Relaxed structures: AgCu2

Films of AgCu2 with (10-10) faces were cut to different thicknesses. Each has the bulk's composition, and bare surfaces. Indices refer to the conventional cell of the ordered crystal (P-3m1). On the cubic axes of the simpler crystal in which Cu and Ag aren't told apart, (10-10) is of the type {211}. The in-plane lattice was held at the bulk's, and all atoms relaxed.

The (10-10) surface of AgCu2 (P-3m1), 4.7 Å film, relaxed in r2SCAN (VASP):
6
Lattice="2.7122 0 0 0 6.4131 0 0 0 16.8837" pbc="T T F"
Cu 0 1.086 6.8
Ag 1.356 3.32 7.123
Cu 0 5.426 8.042
Cu 1.356 0.987 8.842
Ag 0 3.093 9.761
Cu 1.356 5.327 10.084

The (10-10) surface of AgCu2 (P-3m1), 4.7 Å film, relaxed in PBEsol (VASP):
6
Lattice="2.6908 0 0 0 6.3717 0 0 0 16.8837" pbc="T T F"
Cu 0 1.074 6.794
Ag 1.345 3.284 7.152
Cu 0 5.383 8.045
Cu 1.345 0.989 8.839
Ag 0 3.087 9.732
Cu 1.345 5.298 10.09

The (10-10) surface of AgCu2 (P-3m1), 7.0 Å film, relaxed in r2SCAN (VASP):
9
Lattice="2.7122 0 0 0 6.4131 0 0 0 19.2139" pbc="T T F"
Cu 0 1.137 6.871
Ag 1.356 3.404 7.053
Cu 0 5.458 8.145
Cu 1.356 0.998 8.893
Ag 0 3.207 9.607
Cu 1.356 5.415 10.32
Cu 0 0.955 11.068
Ag 1.356 3.009 12.161
Cu 0 5.276 12.342

The (10-10) surface of AgCu2 (P-3m1), 7.0 Å film, relaxed in PBEsol (VASP):
9
Lattice="2.6908 0 0 0 6.3717 0 0 0 19.2139" pbc="T T F"
Cu 0 1.117 6.87
Ag 1.345 3.359 7.1
Cu 0 5.411 8.147
Cu 1.345 0.999 8.895
Ag 0 3.186 9.607
Cu 1.345 5.373 10.319
Cu 0 0.961 11.067
Ag 1.345 3.013 12.114
Cu 0 5.255 12.344

The (10-10) surface of AgCu2 (P-3m1), 9.3 Å film, relaxed in r2SCAN (VASP):
12
Lattice="2.7122 0 0 0 6.4131 0 0 0 21.5442" pbc="T T F"
Cu 0 1.266 6.98
Ag 1.356 3.539 6.981
Cu 0 5.525 8.185
Cu 1.356 1.003 8.994
Ag 0 3.242 9.515
Cu 1.356 5.41 10.418
Cu 0 1.003 11.126
Ag 1.356 3.172 12.029
Cu 0 5.41 12.55
Cu 1.356 0.889 13.359
Ag 0 2.874 14.563
Cu 1.356 5.147 14.564

The (10-10) surface of AgCu2 (P-3m1), 9.3 Å film, relaxed in PBEsol (VASP):
12
Lattice="2.6908 0 0 0 6.3717 0 0 0 21.5442" pbc="T T F"
Cu 0 1.223 6.972
Ag 1.345 3.473 7.048
Cu 0 5.468 8.196
Cu 1.345 1.004 8.989
Ag 0 3.217 9.538
Cu 1.345 5.371 10.419
Cu 0 1.001 11.125
Ag 1.345 3.155 12.006
Cu 0 5.368 12.555
Cu 1.345 0.903 13.348
Ag 0 2.899 14.496
Cu 1.345 5.149 14.572

The (10-10) surface of AgCu2 (P-3m1), 11.7 Å film, relaxed in r2SCAN (VASP):
15
Lattice="2.7122 0 0 0 6.4131 0 0 0 23.8744" pbc="T T F"
Ag 1.356 3.764 6.912
Cu 0 1.493 7.139
Cu 0 5.667 8.211
Cu 1.356 1.07 9.12
Ag 0 3.32 9.434
Cu 1.356 5.44 10.462
Cu 0 1.007 11.22
Ag 1.356 3.207 11.937
Cu 0 5.406 12.654
Cu 1.356 0.973 13.413
Ag 0 3.093 14.44
Cu 1.356 5.343 14.754
Cu 0 0.746 15.664
Cu 0 4.92 16.736
Ag 1.356 2.649 16.962

The (10-10) surface of AgCu2 (P-3m1), 11.7 Å film, relaxed in PBEsol (VASP):
15
Lattice="2.6908 0 0 0 6.3717 0 0 0 23.8744" pbc="T T F"
Ag 1.345 3.671 6.986
Cu 0 1.418 7.119
Cu 0 5.589 8.226
Cu 1.345 1.054 9.111
Ag 0 3.279 9.471
Cu 1.345 5.398 10.468
Cu 0 1.007 11.216
Ag 1.345 3.186 11.937
Cu 0 5.365 12.658
Cu 1.345 0.974 13.407
Ag 0 3.092 14.403
Cu 1.345 5.317 14.764
Cu 0 0.782 15.648
Cu 0 4.954 16.755
Ag 1.345 2.701 16.888
